Relaxed structures: IrRh3

In IrRh3, every Ir atom was replaced by Cu, Zn or Ga. Each began in the structure of IrRh3, and the atoms and the lattice relaxed within its symmetry.

IrRh3 (I4/mmm), relaxed in optB88-vdW (VASP):
{"group": "I4/mmm", "cell": {"a": 3.841, "c": 7.69}, "sites": [["Ir", "2b", 0, 0, 0.5], ["Rh", "2a", 0, 0, 0], ["Rh", "4d", 0, 0.5, 0.25]]}

IrRh3 (I4/mmm), relaxed in optPBE-vdW (VASP):
{"group": "I4/mmm", "cell": {"a": 3.852, "c": 7.71}, "sites": [["Ir", "2b", 0, 0, 0.5], ["Rh", "2a", 0, 0, 0], ["Rh", "4d", 0, 0.5, 0.25]]}

IrRh3 (I4/mmm), relaxed in HSE06 (our DFT code):
{"group": "I4/mmm", "cell": {"a": 3.786, "c": 7.582}, "sites": [["Ir", "2b", 0, 0, 0.5], ["Rh", "2a", 0, 0, 0], ["Rh", "4d", 0, 0.5, 0.25]]}

IrRh3 (I4/mmm), relaxed in HISS (our DFT code):
{"group": "I4/mmm", "cell": {"a": 3.775, "c": 7.555}, "sites": [["Ir", "2b", 0, 0, 0.5], ["Rh", "2a", 0, 0, 0], ["Rh", "4d", 0, 0.5, 0.25]]}

IrRh3 (I4/mmm), relaxed in LDA (SIESTA):
{"group": "I4/mmm", "cell": {"a": 3.769, "c": 7.557}, "sites": [["Ir", "2b", 0, 0, 0.5], ["Rh", "2a", 0, 0, 0], ["Rh", "4d", 0, 0.5, 0.25]]}

CuRh3 (I4/mmm), relaxed in optB88-vdW (VASP):
{"group": "I4/mmm", "cell": {"a": 3.777, "c": 7.623}, "sites": [["Cu", "2b", 0, 0, 0.5], ["Rh", "2a", 0, 0, 0], ["Rh", "4d", 0, 0.5, 0.25]]}

CuRh3 (I4/mmm), relaxed in optPBE-vdW (VASP):
{"group": "I4/mmm", "cell": {"a": 3.792, "c": 7.65}, "sites": [["Cu", "2b", 0, 0, 0.5], ["Rh", "2a", 0, 0, 0], ["Rh", "4d", 0, 0.5, 0.25]]}

CuRh3 (I4/mmm), relaxed in r2SCAN+rVV10 (VASP):
{"group": "I4/mmm", "cell": {"a": 3.739, "c": 7.541}, "sites": [["Cu", "2b", 0, 0, 0.5], ["Rh", "2a", 0, 0, 0], ["Rh", "4d", 0, 0.5, 0.25]]}

CuRh3 (I4/mmm), relaxed in HISS (our DFT code):
{"group": "I4/mmm", "cell": {"a": 3.723, "c": 7.524}, "sites": [["Cu", "2b", 0, 0, 0.5], ["Rh", "2a", 0, 0, 0], ["Rh", "4d", 0, 0.5, 0.25]]}

CuRh3 (I4/mmm), relaxed in LDA (SIESTA):
{"group": "I4/mmm", "cell": {"a": 3.704, "c": 7.48}, "sites": [["Cu", "2b", 0, 0, 0.5], ["Rh", "2a", 0, 0, 0], ["Rh", "4d", 0, 0.5, 0.25]]}

ZnRh3 (I4/mmm), relaxed in optB88-vdW (VASP):
{"group": "I4/mmm", "cell": {"a": 3.823, "c": 7.644}, "sites": [["Rh", "2a", 0, 0, 0], ["Rh", "4d", 0, 0.5, 0.25], ["Zn", "2b", 0, 0, 0.5]]}

ZnRh3 (I4/mmm), relaxed in optPBE-vdW (VASP):
{"group": "I4/mmm", "cell": {"a": 3.837, "c": 7.673}, "sites": [["Rh", "2a", 0, 0, 0], ["Rh", "4d", 0, 0.5, 0.25], ["Zn", "2b", 0, 0, 0.5]]}

ZnRh3 (I4/mmm), relaxed in r2SCAN+rVV10 (VASP):
{"group": "I4/mmm", "cell": {"a": 3.787, "c": 7.554}, "sites": [["Rh", "2a", 0, 0, 0], ["Rh", "4d", 0, 0.5, 0.25], ["Zn", "2b", 0, 0, 0.5]]}

ZnRh3 (I4/mmm), relaxed in HSE06 (our DFT code):
{"group": "I4/mmm", "cell": {"a": 3.795, "c": 7.495}, "sites": [["Rh", "2a", 0, 0, 0], ["Rh", "4d", 0, 0.5, 0.25], ["Zn", "2b", 0, 0, 0.5]]}

ZnRh3 (I4/mmm), relaxed in HISS (our DFT code):
{"group": "I4/mmm", "cell": {"a": 3.781, "c": 7.475}, "sites": [["Rh", "2a", 0, 0, 0], ["Rh", "4d", 0, 0.5, 0.25], ["Zn", "2b", 0, 0, 0.5]]}

ZnRh3 (I4/mmm), relaxed in LDA (SIESTA):
{"group": "I4/mmm", "cell": {"a": 3.744, "c": 7.5}, "sites": [["Rh", "2a", 0, 0, 0], ["Rh", "4d", 0, 0.5, 0.25], ["Zn", "2b", 0, 0, 0.5]]}

GaRh3 (I4/mmm), relaxed in PBEsol (our DFT code):
{"group": "I4/mmm", "cell": {"a": 3.827, "c": 7.401}, "sites": [["Ga", "2b", 0, 0, 0.5], ["Rh", "2a", 0, 0, 0], ["Rh", "4d", 0, 0.5, 0.25]]}

GaRh3 (I4/mmm), relaxed in optB88-vdW (VASP):
{"group": "I4/mmm", "cell": {"a": 3.88, "c": 7.488}, "sites": [["Ga", "2b", 0, 0, 0.5], ["Rh", "2a", 0, 0, 0], ["Rh", "4d", 0, 0.5, 0.25]]}

GaRh3 (I4/mmm), relaxed in optPBE-vdW (VASP):
{"group": "I4/mmm", "cell": {"a": 3.894, "c": 7.514}, "sites": [["Ga", "2b", 0, 0, 0.5], ["Rh", "2a", 0, 0, 0], ["Rh", "4d", 0, 0.5, 0.25]]}

GaRh3 (I4/mmm), relaxed in r2SCAN+rVV10 (VASP):
{"group": "I4/mmm", "cell": {"a": 3.845, "c": 7.404}, "sites": [["Ga", "2b", 0, 0, 0.5], ["Rh", "2a", 0, 0, 0], ["Rh", "4d", 0, 0.5, 0.25]]}

GaRh3 (I4/mmm), relaxed in HSE06 (our DFT code):
{"group": "I4/mmm", "cell": {"a": 3.857, "c": 7.316}, "sites": [["Ga", "2b", 0, 0, 0.5], ["Rh", "2a", 0, 0, 0], ["Rh", "4d", 0, 0.5, 0.25]]}

GaRh3 (I4/mmm), relaxed in HISS (our DFT code):
{"group": "I4/mmm", "cell": {"a": 3.854, "c": 7.252}, "sites": [["Ga", "2b", 0, 0, 0.5], ["Rh", "2a", 0, 0, 0], ["Rh", "4d", 0, 0.5, 0.25]]}

CuRh3 (I4/mmm), held on the lattice of IrRh3, relaxed in r2SCAN (our DFT code):
{"group": "I4/mmm", "cell": {"a": 3.808, "c": 7.623}, "sites": [["Cu", "2b", 0, 0, 0.5], ["Rh", "2a", 0, 0, 0], ["Rh", "4d", 0, 0.5, 0.25]]}

CuRh3 (I4/mmm), held on the lattice of IrRh3, relaxed in PBEsol (our DFT code):
{"group": "I4/mmm", "cell": {"a": 3.79, "c": 7.588}, "sites": [["Cu", "2b", 0, 0, 0.5], ["Rh", "2a", 0, 0, 0], ["Rh", "4d", 0, 0.5, 0.25]]}

CuRh3 (I4/mmm), held on the lattice of IrRh3, relaxed in optB88-vdW (VASP):
{"group": "I4/mmm", "cell": {"a": 3.841, "c": 7.69}, "sites": [["Cu", "2b", 0, 0, 0.5], ["Rh", "2a", 0, 0, 0], ["Rh", "4d", 0, 0.5, 0.25]]}

CuRh3 (I4/mmm), held on the lattice of IrRh3, relaxed in optPBE-vdW (VASP):
{"group": "I4/mmm", "cell": {"a": 3.852, "c": 7.71}, "sites": [["Cu", "2b", 0, 0, 0.5], ["Rh", "2a", 0, 0, 0], ["Rh", "4d", 0, 0.5, 0.25]]}

CuRh3 (I4/mmm), held on the lattice of IrRh3, relaxed in r2SCAN+rVV10 (VASP):
{"group": "I4/mmm", "cell": {"a": 3.805, "c": 7.617}, "sites": [["Cu", "2b", 0, 0, 0.5], ["Rh", "2a", 0, 0, 0], ["Rh", "4d", 0, 0.5, 0.25]]}

CuRh3 (I4/mmm), held on the lattice of IrRh3, relaxed in HSE06 (our DFT code):
{"group": "I4/mmm", "cell": {"a": 3.786, "c": 7.582}, "sites": [["Cu", "2b", 0, 0, 0.5], ["Rh", "2a", 0, 0, 0], ["Rh", "4d", 0, 0.5, 0.25]]}

CuRh3 (I4/mmm), held on the lattice of IrRh3, relaxed in HISS (our DFT code):
{"group": "I4/mmm", "cell": {"a": 3.775, "c": 7.555}, "sites": [["Cu", "2b", 0, 0, 0.5], ["Rh", "2a", 0, 0, 0], ["Rh", "4d", 0, 0.5, 0.25]]}

CuRh3 (I4/mmm), held on the lattice of IrRh3, relaxed in LDA (SIESTA):
{"group": "I4/mmm", "cell": {"a": 3.769, "c": 7.557}, "sites": [["Cu", "2b", 0, 0, 0.5], ["Rh", "2a", 0, 0, 0], ["Rh", "4d", 0, 0.5, 0.25]]}
